Relaxed structures: Mg3RhAl3Si2

Films of Mg3RhAl3Si2 with (10-10) faces were cut to different thicknesses. Each has the bulk's composition, and bare surfaces. Indices refer to the conventional cell of the ordered crystal (P-62m). The in-plane lattice was held at the bulk's, and all atoms relaxed.

Mg3RhAl3Si2 (P-62m), relaxed in PBEsol:
{"group": "P-62m", "cell": {"a": 6.696, "c": 3.908}, "sites": [["Al", "3f", 0, 0.7541, 0], ["Mg", "3g", 0, 0.4039, 0.5], ["Rh", "1b", 0, 0, 0.5], ["Si", "2c", "1/3", "2/3", 0]]}

The (10-10) surface of Mg3RhAl3Si2 (P-62m), 5.8 Å film, relaxed in r2SCAN:
9
Lattice="6.6591 0 0 0 3.9719 0 0 0 17.6811" pbc="T T F"
Mg 1.81 0 6.659
Si 0.005 1.986 6.727
Al 4.282 1.986 7.491
Rh 3.38 0 8.841
Mg 6.115 0 8.841
Al 1.618 1.986 8.841
Al 4.282 1.986 10.19
Mg 1.81 0 11.022
Si 0.005 1.986 10.954

The (10-10) surface of Mg3RhAl3Si2 (P-62m), 5.8 Å film, relaxed in PBEsol:
9
Lattice="6.6968 0 0 0 3.9075 0 0 0 17.6811" pbc="T T F"
Mg 1.846 0 6.635
Si 6.696 1.954 6.718
Al 4.302 1.954 7.479
Rh 3.387 0 8.841
Mg 6.135 0 8.841
Al 1.623 1.954 8.841
Al 4.302 1.954 10.202
Mg 1.846 0 11.046
Si 6.696 1.954 10.963

The (10-10) surface of Mg3RhAl3Si2 (P-62m), 11.6 Å film, relaxed in r2SCAN:
18
Lattice="6.6591 0 0 0 3.9719 0 0 0 23.4807" pbc="T T F"
Mg 1.767 0 6.635
Si 0.009 1.986 6.853
Al 4.254 1.986 7.506
Rh 3.357 0 8.75
Mg 6.08 0 8.833
Al 1.664 1.986 8.818
Al 4.145 1.986 10.258
Si 0.014 1.986 10.811
Mg 2.018 0 11.133
Mg 5.347 0 12.348
Si 3.344 1.986 12.669
Al 0.815 1.986 13.223
Mg 2.75 0 14.647
Rh 0.027 0 14.731
Al 4.993 1.986 14.662
Al 0.925 1.986 15.975
Si 3.338 1.986 16.627
Mg 5.097 0 16.845

The (10-10) surface of Mg3RhAl3Si2 (P-62m), 11.6 Å film, relaxed in PBEsol:
18
Lattice="6.6968 0 0 0 3.9075 0 0 0 23.4807" pbc="T T F"
Mg 1.797 0 6.612
Si 0.008 1.954 6.843
Al 4.288 1.954 7.475
Rh 3.371 0 8.746
Mg 6.104 0 8.828
Al 1.665 1.954 8.817
Al 4.171 1.954 10.252
Si 0.009 1.954 10.812
Mg 2.026 0 11.131
Mg 5.375 0 12.35
Si 3.358 1.954 12.668
Al 0.823 1.954 13.229
Rh 0.023 0 14.735
Mg 2.755 0 14.652
Al 5.013 1.954 14.663
Al 0.94 1.954 16.006
Si 3.357 1.954 16.638
Mg 5.145 0 16.869

The (10-10) surface of Mg3RhAl3Si2 (P-62m), 17.4 Å film, relaxed in r2SCAN:
27
Lattice="6.6591 0 0 0 3.9719 0 0 0 29.2804" pbc="T T F"
Mg 1.777 0 6.663
Si 0.014 1.986 6.849
Al 4.271 1.986 7.531
Rh 3.361 0 8.787
Mg 6.088 0 8.839
Al 1.665 1.986 8.831
Al 4.148 1.986 10.277
Si 0.017 1.986 10.821
Mg 1.997 0 11.159
Mg 5.314 0 12.302
Si 3.319 1.986 12.712
Al 0.809 1.986 13.228
Mg 2.689 0 14.64
Rh 6.647 0 14.64
Al 5.013 1.986 14.64
Al 0.809 1.986 16.052
Si 3.319 1.986 16.568
Mg 5.314 0 16.979
Mg 1.997 0 18.121
Si 0.017 1.986 18.459
Al 4.148 1.986 19.003
Mg 6.088 0 20.441
Al 1.665 1.986 20.449
Rh 3.361 0 20.493
Al 4.271 1.986 21.749
Si 0.014 1.986 22.431
Mg 1.777 0 22.618

The (10-10) surface of Mg3RhAl3Si2 (P-62m), 17.4 Å film, relaxed in PBEsol:
27
Lattice="6.6968 0 0 0 3.9075 0 0 0 29.2804" pbc="T T F"
Mg 1.805 0 6.625
Si 0.013 1.954 6.83
Al 4.299 1.954 7.487
Rh 3.376 0 8.769
Mg 6.113 0 8.825
Al 1.669 1.954 8.82
Al 4.177 1.954 10.259
Si 0.014 1.954 10.807
Mg 2.005 0 11.142
Mg 5.351 0 12.3
Si 3.336 1.954 12.704
Al 0.816 1.954 13.218
Mg 2.689 0 14.64
Rh 6.685 0 14.64
Al 5.037 1.954 14.64
Al 0.816 1.954 16.062
Si 3.336 1.954 16.576
Mg 5.351 0 16.98
Mg 2.005 0 18.138
Si 0.014 1.954 18.474
Al 4.177 1.954 19.021
Rh 3.376 0 20.511
Mg 6.113 0 20.455
Al 1.669 1.954 20.461
Al 4.299 1.954 21.793
Si 0.013 1.954 22.45
Mg 1.805 0 22.655
